Relaxed structures: Mg5Pt6Al

Films of Mg5Pt6Al with (001) faces were cut to different thicknesses. Each has the bulk's composition, and bare surfaces. Indices refer to the conventional cell of the ordered crystal (Immm). On the tetragonal axes of the simpler crystal in which Mg and Al aren't told apart, (001) is of the type {110}. The in-plane lattice was held at the bulk's, and all atoms relaxed.

The (001) surface of Mg5Pt6Al (Immm), 6.2 Å film, relaxed in r2SCAN:
12
Lattice="4.1762 0 0 0 6.9807 0 0 0 17.3017" pbc="T T F"
Mg 0 0 6.297
Mg 0 3.49 6.439
Pt 2.088 1.664 6.76
Pt 2.088 5.316 6.76
Al 2.088 0 8.651
Pt 0 1.617 8.651
Mg 2.088 3.49 8.651
Pt 0 5.363 8.651
Pt 2.088 1.664 10.542
Pt 2.088 5.316 10.542
Mg 0 3.49 10.863
Mg 0 0 11.004

The (001) surface of Mg5Pt6Al (Immm), 6.2 Å film, relaxed in PBEsol:
12
Lattice="4.1554 0 0 0 7.0041 0 0 0 17.3017" pbc="T T F"
Mg 0 0 6.288
Mg 0 3.502 6.437
Pt 2.078 1.669 6.774
Pt 2.078 5.335 6.774
Al 2.078 0 8.651
Pt 0 1.62 8.651
Mg 2.078 3.502 8.651
Pt 0 5.384 8.651
Pt 2.078 1.669 10.527
Pt 2.078 5.335 10.527
Mg 0 3.502 10.864
Mg 0 0 11.014

The (001) surface of Mg5Pt6Al (Immm), 12.4 Å film, relaxed in r2SCAN:
24
Lattice="4.1762 0 0 0 6.9807 0 0 0 23.5258" pbc="T T F"
Mg 0 0 6.218
Mg 0 3.49 6.369
Pt 2.088 1.647 6.73
Pt 2.088 5.334 6.73
Al 2.088 0 8.645
Pt 0 1.622 8.64
Mg 2.088 3.49 8.608
Pt 0 5.359 8.64
Pt 2.088 1.684 10.688
Mg 0 3.49 10.659
Pt 2.088 5.296 10.688
Mg 0 0 10.78
Mg 2.088 3.49 12.746
Pt 0 1.806 12.838
Pt 0 5.175 12.838
Mg 2.088 0 12.867
Mg 0 0 14.918
Pt 2.088 1.869 14.886
Al 0 3.49 14.881
Pt 2.088 5.112 14.886
Pt 0 1.844 16.796
Pt 0 5.137 16.796
Mg 2.088 0 17.157
Mg 2.088 3.49 17.308

The (001) surface of Mg5Pt6Al (Immm), 12.4 Å film, relaxed in PBEsol:
24
Lattice="4.1554 0 0 0 7.0041 0 0 0 23.5258" pbc="T T F"
Mg 0 0 6.239
Mg 0 3.502 6.398
Pt 2.078 1.649 6.767
Pt 2.078 5.355 6.767
Mg 2.078 3.502 8.631
Al 2.078 0 8.674
Pt 0 1.624 8.657
Pt 0 5.38 8.657
Pt 2.078 1.69 10.695
Mg 0 3.502 10.663
Pt 2.078 5.315 10.695
Mg 0 0 10.794
Mg 2.078 3.502 12.732
Pt 0 1.813 12.831
Pt 0 5.192 12.831
Mg 2.078 0 12.863
Mg 0 0 14.895
Pt 2.078 1.878 14.869
Al 0 3.502 14.852
Pt 2.078 5.126 14.869
Pt 0 1.853 16.759
Pt 0 5.151 16.759
Mg 2.078 0 17.127
Mg 2.078 3.502 17.287

The (001) surface of Mg5Pt6Al (Immm), 18.7 Å film, relaxed in r2SCAN:
36
Lattice="4.1762 0 0 0 6.9807 0 0 0 29.75" pbc="T T F"
Mg 0 0 6.203
Mg 0 3.49 6.357
Pt 2.088 1.645 6.72
Pt 2.088 5.335 6.72
Al 2.088 0 8.637
Pt 0 1.621 8.625
Mg 2.088 3.49 8.596
Pt 0 5.36 8.625
Mg 0 3.49 10.639
Pt 2.088 1.688 10.677
Pt 2.088 5.293 10.677
Mg 0 0 10.764
Mg 2.088 3.49 12.72
Mg 2.088 0 12.839
Pt 0 1.807 12.825
Pt 0 5.173 12.825
Mg 0 0 14.875
Pt 2.088 1.87 14.875
Al 0 3.49 14.875
Pt 2.088 5.111 14.875
Mg 2.088 0 16.911
Pt 0 1.807 16.925
Pt 0 5.173 16.925
Mg 2.088 3.49 17.03
Mg 0 0 18.986
Pt 2.088 1.688 19.073
Mg 0 3.49 19.111
Pt 2.088 5.293 19.073
Al 2.088 0 21.113
Pt 0 1.621 21.125
Pt 0 5.36 21.125
Mg 2.088 3.49 21.154
Pt 2.088 1.645 23.03
Pt 2.088 5.335 23.03
Mg 0 3.49 23.393
Mg 0 0 23.547

The (001) surface of Mg5Pt6Al (Immm), 18.7 Å film, relaxed in PBEsol:
36
Lattice="4.1554 0 0 0 7.0041 0 0 0 29.75" pbc="T T F"
Mg 0 0 6.243
Mg 0 3.502 6.404
Pt 2.078 1.649 6.776
Pt 2.078 5.355 6.776
Mg 2.078 3.502 8.638
Al 2.078 0 8.685
Pt 0 1.623 8.66
Pt 0 5.381 8.66
Pt 2.078 1.693 10.704
Mg 0 3.502 10.663
Pt 2.078 5.311 10.704
Mg 0 0 10.797
Mg 2.078 3.502 12.728
Pt 0 1.815 12.836
Pt 0 5.189 12.836
Mg 2.078 0 12.856
Mg 0 0 14.875
Pt 2.078 1.879 14.875
Al 0 3.502 14.875
Pt 2.078 5.125 14.875
Mg 2.078 0 16.894
Pt 0 1.815 16.914
Pt 0 5.189 16.914
Mg 2.078 3.502 17.022
Mg 0 0 18.953
Pt 2.078 1.693 19.046
Pt 2.078 5.311 19.046
Mg 0 3.502 19.087
Al 2.078 0 21.065
Pt 0 1.623 21.09
Mg 2.078 3.502 21.112
Pt 0 5.381 21.09
Pt 2.078 1.649 22.974
Pt 2.078 5.355 22.974
Mg 0 3.502 23.346
Mg 0 0 23.507
